Hexagonal LiLu2ZnIn2 from first principles

LiLu2ZnIn2 was built from LiGd2ZnIn2 (P-6m2; itself made from GdZnIn by substitution) by replacing Gd by Lu.

How was it computed?
The geometry is from PBE (VASP, 520 eV cutoff) under symmetry constraints. Single-point runs followed with r2SCAN+D3(BJ) (VASP). Values from the machine-learned potential PET-OMat-S follow a separate relaxation.

Computing times, on virtual CPUs of a shared server
Method | k-points | One run
PBE (VASP) | 9×9×5 | 86 s on 2 CPUs
r2SCAN+D3(BJ) (VASP) | 9×9×5 | 10 min on 2 CPUs
PET-OMat-S | n/a | under 1 s on 1 CPU
One run is the wall time to compute the 6-atom cell from scratch, at fixed geometry with those k-points, plus any analysis of its bands, orbitals and charges, which differs between methods.

The density of states is a broadened average over interpolated bands, and can be 20% or more from the value at the Fermi level itself.

Where are the atoms?
{"space_group": "P-6m2 (No. 187)", "abc_angstrom": [4.719, 4.719, 6.92], "angles": [90, 90, 120], "sites": [["Li", "1c", 0.3333, 0.6667, 0], ["Zn", "1b", 0, 0, 0.5], ["In", "1a", 0, 0, 0], ["In", "1d", 0.3333, 0.6667, 0.5], ["Lu", "2i", 0.6667, 0.3333, 0.2473]]}

What does the calculation predict?
Property | Method and value
Formation energy (eV/atom) | PBE gives −0.331, PET-OMat-S gives −0.344
Volume per atom (Å³) | PBE gives 22.25, PET-OMat-S gives 22.14
Bulk modulus (GPa) | PET-OMat-S gives 54
Density of states at E_F (states/eV per atom) | PBE gives 0.77, r2SCAN+D3(BJ) gives 0.70

It has no band gap in PBE, and the states at the Fermi level are mainly Lu d and In p.

What is known of its stability?
At 0 K, PET-OMat-S finds it unstable, with imaginary vibration at the zone centre (down to 34i cm⁻¹).